Crystal record: Sr8Ir4CoCu3 (R3m)

Sr8Ir4CoCu3 was modelled from Sr2IrNi (R3m) by replacing Ni by Pt, then replacing 25% of the Pt by Co in an ordered pattern, then replacing Pt by Cu.

Quantum ESPRESSO relaxed the cell in PBEsol, with GBRV 1.5 ultrasoft PBEsol pseudopotentials, cutoffs of 45 Ry for the orbitals and 360 Ry for the density, and Gaussian smearing of 0.1 eV. A copy was also relaxed with the machine-learned potential SevenNet-0 and r2SCAN (VASP).

Computing times, on virtual CPUs of a shared Intel Xeon server
Method | k-points | One run
PBEsol (Quantum ESPRESSO) | 4×4×4 | 8.1 min on 16 CPUs
r2SCAN (VASP) | 4×4×4 | not given
SevenNet-0 | n/a | under 1 s on 1 CPU
PBEsol+DMFT (w2dynamics) | 6×6×6 | not given
One run is the wall time to compute the 16-atom cell from scratch, at fixed geometry with those k-points, plus any analysis of its bands, orbitals and charges, which differs between methods. DMFT's k-points and times are for primitive cells, which can have fewer atoms, and one run covers its bands and all the iterations of its loop.

The density of states is a broadened average over interpolated bands, and can be 20% or more from the value at the Fermi level itself. The spins were started parallel, and another order may lie lower.

Trigonal, R3m (No. 160, hexagonal axes), with a = 8.412 Å, c = 23.386 Å
Co 3a (0, 0, 0.4154)
Cu 9b (0.3312, 0.1656, 0.0821)
Sr 9b (0.1672, 0.3345, 0.3320), 3a (0, 0, 0.9990), 9b (0.5007, 0.0014, 0.1656), 3a (0, 0, 0.1652)
Ir 9b (0.1723, 0.3445, 0.0822), 3a (0, 0, 0.7488)

At 0 K, SevenNet-0 finds almost no stiffness against one strain.

Formation energy (eV/atom): PBEsol gives −0.111, SevenNet-0 gives −0.164
Spin moment per atom (μB): PBEsol gives 0.12, r2SCAN gives 0.19
Volume per atom (Å³): PBEsol gives 29.86, SevenNet-0 gives 33.51
Density of states within 0.4 eV of E_F (states/eV per atom): PBEsol gives 0.69, r2SCAN gives 0.57

It has no band gap in PBEsol. Dynamical mean-field theory (PBEsol+DMFT in w2dynamics; U = 7.3 eV and J = 0.88 eV on Co d) describes the paramagnet at 600 K. Such results depend on U and J. The paramagnet is a metal whose quasiparticles are damped, so its mass enhancement is rough. It has a mass enhancement of 1.6 and unscreened d moments of up to 1.1 μB.